Relaxed structures: Mg2Ag5Cu

In Mg2Ag5Cu, one Mg atom in 8 was replaced by Zn or Au. All runs used one cell of 32 atoms, in which the atoms and the lattice relaxed.

Mg2Ag5Cu (Pbam), relaxed in r2SCAN:
{"group": "Pbam", "cell": {"a": 5.756, "b": 11.359, "c": 4.094}, "sites": [["Ag", "2d", 0, 0.5, 0.5], ["Ag", "4g", 0.235, 0.1193, 0], ["Ag", "4h", 0.0117, 0.755, 0.5], ["Cu", "2b", 0, 0, 0.5], ["Mg", "4g", 0.2437, 0.3751, 0]]}

Mg2Ag5Cu (Pbam), relaxed in PBEsol:
{"group": "Pbam", "cell": {"a": 5.709, "b": 11.274, "c": 4.052}, "sites": [["Ag", "2d", 0, 0.5, 0.5], ["Ag", "4g", 0.2349, 0.1192, 0], ["Ag", "4h", 0.0119, 0.7547, 0.5], ["Cu", "2b", 0, 0, 0.5], ["Mg", "4g", 0.2427, 0.3747, 0]]}

Mg2Ag5Cu (Pbam), relaxed in HSE06:
{"group": "Pbam", "cell": {"a": 5.799, "b": 11.438, "c": 4.147}, "sites": [["Ag", "2d", 0, 0.5, 0.5], ["Ag", "4g", 0.2365, 0.1195, 0], ["Ag", "4h", 0.0106, 0.755, 0.5], ["Cu", "2b", 0, 0, 0.5], ["Mg", "4g", 0.2435, 0.3746, 0]]}

Mg2Ag5Cu (Pbam), relaxed in HSEsol:
{"group": "Pbam", "cell": {"a": 5.722, "b": 11.292, "c": 4.083}, "sites": [["Ag", "2d", 0, 0.5, 0.5], ["Ag", "4g", 0.2365, 0.1194, 0], ["Ag", "4h", 0.0106, 0.7549, 0.5], ["Cu", "2b", 0, 0, 0.5], ["Mg", "4g", 0.2432, 0.3746, 0]]}

Zn substituting for Mg in Mg2Ag5Cu (Pbam), 1 in 8, relaxed in r2SCAN:
32
Lattice="-5.7436 -0.0259 -4.0801 5.7436 0.0259 -4.0801 -0.052 -11.3329 0" pbc="T T T"
Ag 2.735 -8.408 -6.153
Ag -2.933 -11.338 -6.113
Cu -0.057 -11.33 -6.126
Ag -0.123 -8.546 -6.138
Cu -2.897 -5.69 -6.11
Ag 0 -5.691 -6.148
Ag -2.809 -2.906 -6.11
Ag 0.067 -2.788 -6.129
Ag -4.453 -9.973 -4.08
Ag 1.294 -9.965 -4.08
Mg -1.506 -9.922 -4.08
Mg 4.188 -9.893 -4.08
Zn -4.361 -7.087 -4.08
Mg 1.358 -7.082 -4.08
Ag -1.575 -7.012 -4.08
Ag 4.188 -7.004 -4.08
Ag -4.213 -4.376 -4.08
Mg -1.374 -4.261 -4.08
Ag 1.517 -4.319 -4.08
Mg 4.324 -4.23 -4.08
Mg -4.28 -1.431 -4.08
Ag -1.349 -1.359 -4.08
Mg 1.468 -1.41 -4.08
Ag 4.382 -1.33 -4.08
Cu -2.897 -5.69 -2.05
Ag -2.809 -2.906 -2.05
Ag -2.933 -11.338 -2.048
Cu -0.057 -11.33 -2.034
Ag -0.123 -8.546 -2.023
Ag 2.735 -8.408 -2.007
Ag 0 -5.691 -2.012
Ag 0.067 -2.788 -2.031

Zn substituting for Mg in Mg2Ag5Cu (Pbam), 1 in 8, relaxed in PBEsol:
32
Lattice="-5.6948 -0.0287 -4.0376 5.6948 0.0287 -4.0376 -0.0575 -11.2464 0" pbc="T T T"
Ag -2.913 -11.253 -6.05
Cu -0.062 -11.243 -6.062
Ag -0.124 -8.476 -6.074
Ag 2.708 -8.346 -6.088
Ag -0.003 -5.647 -6.082
Ag 0.064 -2.77 -6.064
Cu -2.877 -5.649 -6.047
Ag -2.787 -2.881 -6.047
Ag -4.419 -9.9 -4.038
Ag 1.279 -9.889 -4.038
Mg -1.505 -9.84 -4.038
Mg 4.147 -9.808 -4.038
Zn -4.339 -7.044 -4.038
Ag -1.568 -6.958 -4.038
Mg 1.338 -7.032 -4.038
Ag 4.15 -6.947 -4.038
Ag -4.181 -4.345 -4.038
Ag 1.502 -4.286 -4.038
Mg -1.364 -4.226 -4.038
Mg 4.292 -4.193 -4.038
Mg -4.239 -1.427 -4.038
Mg 1.459 -1.403 -4.038
Ag -1.339 -1.348 -4.038
Ag 4.345 -1.317 -4.038
Ag -2.913 -11.253 -2.025
Cu -0.062 -11.243 -2.014
Ag -0.124 -8.476 -2.002
Ag 2.708 -8.346 -1.987
Cu -2.877 -5.649 -2.028
Ag -0.003 -5.647 -1.993
Ag -2.787 -2.881 -2.028
Ag 0.064 -2.77 -2.011

Zn substituting for Mg in Mg2Ag5Cu (Pbam), 1 in 8, relaxed in HSE06:
32
Lattice="-5.7831 -0.0236 -4.1402 5.7831 0.0236 -4.1402 -0.0476 -11.4045 0" pbc="T T T"
Ag -2.947 -11.409 -6.204
Cu -0.052 -11.402 -6.215
Ag -0.112 -8.602 -6.225
Ag 2.768 -8.465 -6.239
Cu -2.913 -5.722 -6.202
Ag -0.003 -5.722 -6.232
Ag -2.834 -2.923 -6.201
Ag 0.061 -2.804 -6.218
Ag -4.468 -10.033 -4.14
Mg -1.517 -9.978 -4.14
Ag 1.317 -10.028 -4.14
Mg 4.224 -9.951 -4.14
Zn -4.399 -7.141 -4.14
Ag -1.575 -7.058 -4.14
Mg 1.369 -7.133 -4.14
Ag 4.232 -7.051 -4.14
Ag -4.252 -4.398 -4.14
Mg -1.385 -4.28 -4.14
Ag 1.52 -4.343 -4.14
Mg 4.359 -4.253 -4.14
Mg -4.306 -1.445 -4.14
Ag -1.367 -1.369 -4.14
Mg 1.481 -1.425 -4.14
Ag 4.405 -1.343 -4.14
Ag -2.947 -11.409 -2.076
Cu -0.052 -11.402 -2.065
Ag -0.112 -8.602 -2.056
Cu -2.913 -5.722 -2.078
Ag -2.834 -2.923 -2.079
Ag 0.061 -2.804 -2.063
Ag 2.768 -8.465 -2.042
Ag -0.003 -5.722 -2.048

Au substituting for Mg in Mg2Ag5Cu (Pbam), 1 in 8, relaxed in r2SCAN:
32
Lattice="-5.7677 0.0464 -4.0659 5.7677 -0.0464 -4.0659 0.0929 -11.4025 0" pbc="T T T"
Cu 0.099 -11.401 -6.104
Ag 0.034 -8.608 -6.109
Ag 2.919 -8.535 -6.097
Cu -2.866 -5.692 -6.07
Ag 0.024 -5.692 -6.102
Ag -2.814 -2.884 -6.096
Ag 0.064 -2.791 -6.101
Ag -2.876 0.02 -6.092
Ag 1.457 -10.053 -4.066
Ag -4.312 -10.01 -4.066
Mg -1.351 -9.98 -4.066
Mg 4.372 -10.022 -4.066
Au -4.253 -7.05 -4.066
Ag -1.408 -7.074 -4.066
Mg 1.489 -7.128 -4.066
Ag 4.306 -7.103 -4.066
Ag 1.531 -4.351 -4.066
Ag -4.247 -4.252 -4.066
Mg -1.387 -4.279 -4.066
Mg 4.336 -4.327 -4.066
Mg -4.291 -1.375 -4.066
Ag -1.349 -1.354 -4.066
Mg 1.481 -1.429 -4.066
Ag 4.41 -1.396 -4.066
Cu -2.866 -5.692 -2.062
Cu 0.099 -11.401 -2.028
Ag 0.034 -8.608 -2.023
Ag 2.919 -8.535 -2.035
Ag 0.024 -5.692 -2.03
Ag -2.814 -2.884 -2.036
Ag 0.064 -2.791 -2.03
Ag -2.876 0.02 -2.04

Au substituting for Mg in Mg2Ag5Cu (Pbam), 1 in 8, relaxed in PBEsol:
32
Lattice="-5.7169 0.047 -4.0255 5.7169 -0.047 -4.0255 0.0942 -11.3053 0" pbc="T T T"
Cu 0.1 -11.303 -6.042
Ag 0.032 -8.529 -6.048
Ag 2.889 -8.464 -6.037
Cu -2.843 -5.646 -6.008
Ag 0.028 -5.646 -6.04
Ag -2.783 -2.856 -6.037
Ag 0.068 -2.771 -6.04
Ag -2.85 0.021 -6.034
Ag 1.442 -9.97 -4.026
Ag -4.274 -9.923 -4.026
Mg -1.351 -9.882 -4.026
Mg 4.331 -9.926 -4.026
Mg 1.469 -7.076 -4.026
Au -4.227 -6.998 -4.026
Ag -1.405 -7.01 -4.026
Ag 4.27 -7.041 -4.026
Ag 1.524 -4.316 -4.026
Mg 4.313 -4.287 -4.026
Ag -4.205 -4.22 -4.026
Mg -1.37 -4.239 -4.026
Mg -4.244 -1.369 -4.026
Mg 1.476 -1.425 -4.026
Ag 4.377 -1.383 -4.026
Ag -1.334 -1.339 -4.026
Cu 0.1 -11.303 -2.009
Ag 0.032 -8.529 -2.003
Ag 2.889 -8.464 -2.014
Cu -2.843 -5.646 -2.043
Ag 0.028 -5.646 -2.011
Ag -2.783 -2.856 -2.014
Ag 0.068 -2.771 -2.011
Ag -2.85 0.021 -2.018

Au substituting for Mg in Mg2Ag5Cu (Pbam), 1 in 8, relaxed in HSE06:
32
Lattice="-5.8057 0.0469 -4.119 5.8057 -0.0469 -4.119 0.0941 -11.4776 0" pbc="T T T"
Cu 0.099 -11.476 -6.183
Ag 0.037 -8.662 -6.189
Ag 2.937 -8.588 -6.18
Ag 0.031 -5.733 -6.182
Ag -2.832 -2.903 -6.176
Ag 0.062 -2.811 -6.181
Ag -2.895 0.021 -6.174
Cu -2.887 -5.732 -6.146
Ag -4.335 -10.071 -4.119
Ag 1.47 -10.119 -4.119
Mg 4.396 -10.077 -4.119
Mg -1.37 -10.034 -4.119
Mg 1.496 -7.182 -4.119
Ag 4.347 -7.154 -4.119
Au -4.29 -7.106 -4.119
Ag -1.42 -7.118 -4.119
Ag 1.537 -4.376 -4.119
Mg 4.374 -4.352 -4.119
Ag -4.278 -4.284 -4.119
Mg -1.391 -4.302 -4.119
Mg -4.312 -1.391 -4.119
Ag -1.364 -1.364 -4.119
Mg 1.496 -1.446 -4.119
Ag 4.437 -1.406 -4.119
Cu 0.099 -11.476 -2.055
Ag 2.937 -8.588 -2.058
Cu -2.887 -5.732 -2.092
Ag 0.031 -5.733 -2.056
Ag -2.832 -2.903 -2.062
Ag 0.062 -2.811 -2.057
Ag -2.895 0.021 -2.064
Ag 0.037 -8.662 -2.049

Au substituting for Mg in Mg2Ag5Cu (Pbam), 1 in 8, relaxed in HSEsol:
32
Lattice="-5.728 0.0496 -4.0557 5.728 -0.0496 -4.0557 0.0992 -11.3281 0" pbc="T T T"
Cu 0.104 -11.326 -6.088
Ag 0.044 -8.547 -6.094
Ag 2.903 -8.478 -6.086
Ag 0.034 -5.659 -6.088
Ag -2.794 -2.862 -6.082
Ag 0.061 -2.776 -6.085
Ag -2.855 0.023 -6.079
Cu -2.848 -5.657 -6.049
Ag 1.457 -9.988 -4.056
Ag -4.27 -9.938 -4.056
Mg -1.346 -9.9 -4.056
Mg 4.344 -9.946 -4.056
Mg 1.481 -7.09 -4.056
Ag 4.295 -7.063 -4.056
Au -4.229 -7.011 -4.056
Ag -1.398 -7.025 -4.056
Ag 1.518 -4.32 -4.056
Mg 4.318 -4.299 -4.056
Ag -4.221 -4.226 -4.056
Mg -1.373 -4.247 -4.056
Mg -4.254 -1.371 -4.056
Mg 1.477 -1.429 -4.056
Ag 4.379 -1.389 -4.056
Ag -1.346 -1.344 -4.056
Cu -2.848 -5.657 -2.062
Cu 0.104 -11.326 -2.024
Ag 0.044 -8.547 -2.017
Ag 2.903 -8.478 -2.026
Ag 0.034 -5.659 -2.024
Ag -2.794 -2.862 -2.03
Ag 0.061 -2.776 -2.026
Ag -2.855 0.023 -2.033
